YAl2Hf3C5N (P1)

YAl2Hf3C5N was modelled from YSc2Hf3N6 (C2/m) by replacing 83.3% of the N by C in an ordered pattern, then replacing Sc by Al.

VASP relaxed the cell in r2SCAN, with PBE PAW potentials (C, N, Al, Y_sv, Hf_pv), a 520 eV cutoff, Gaussian smearing of 0.1 eV. A copy was also relaxed with PBEsol (VASP) and the machine-learned potential PET-OMAD-S.

Computing times, on virtual CPUs of a shared Intel Xeon server
Method | k-points | One run
r2SCAN (VASP) | 7×7×6 | 4 min on 12 CPUs
PBEsol (VASP) | 7×7×6 | 2.4 min on 8 CPUs
PET-OMAD-S | n/a | under 1 s on 1 CPU
One run is the wall time to compute the 12-atom cell from scratch, at fixed geometry with those k-points, plus any analysis of its bands, orbitals and charges, which differs between methods.

The formation energy's elemental references include diamond-cubic C. The density of states is a broadened average over interpolated bands, and can be 20% or more from the value at the Fermi level itself. The k-mesh alone can make changes of about 3% in the density of states, so its trend here is hardly resolved.

Triclinic, P1 (No. 1), with a = 5.643 Å, b = 5.723 Å, c = 5.933 Å, α = 68.2°, β = 73.8°, γ = 60.5°
C (0.949, 0.766, 0.738), (0.023, 0.262, 0.239), (0.626, 0.414, 0.741), (0.368, 0.575, 0.243), (0.668, 0.910, 0.262)
N (0.292, 0.115, 0.666)
Al (0.726, 0.630, 0.057), (0.384, 0.320, 0.060)
Y (0.024, 0.000, 0.989)
Hf (0.981, 0.506, 0.502), (0.314, 0.838, 0.490), (0.645, 0.164, 0.510)

Property | r2SCAN | PBEsol | PET-OMAD-S
Formation energy (eV/atom) | −0.592 | −0.459 | −0.476
Volume per atom (Å³) | 12.81 | 12.28 | 12.09
Bulk modulus (GPa) | n/a | n/a | 159
Density of states within 0.4 eV of E_F (states/eV per atom) | 0.40 | 0.41 | n/a

It has no band gap in r2SCAN.

At 0 K, PET-OMAD-S finds no imaginary vibration at the zone centre.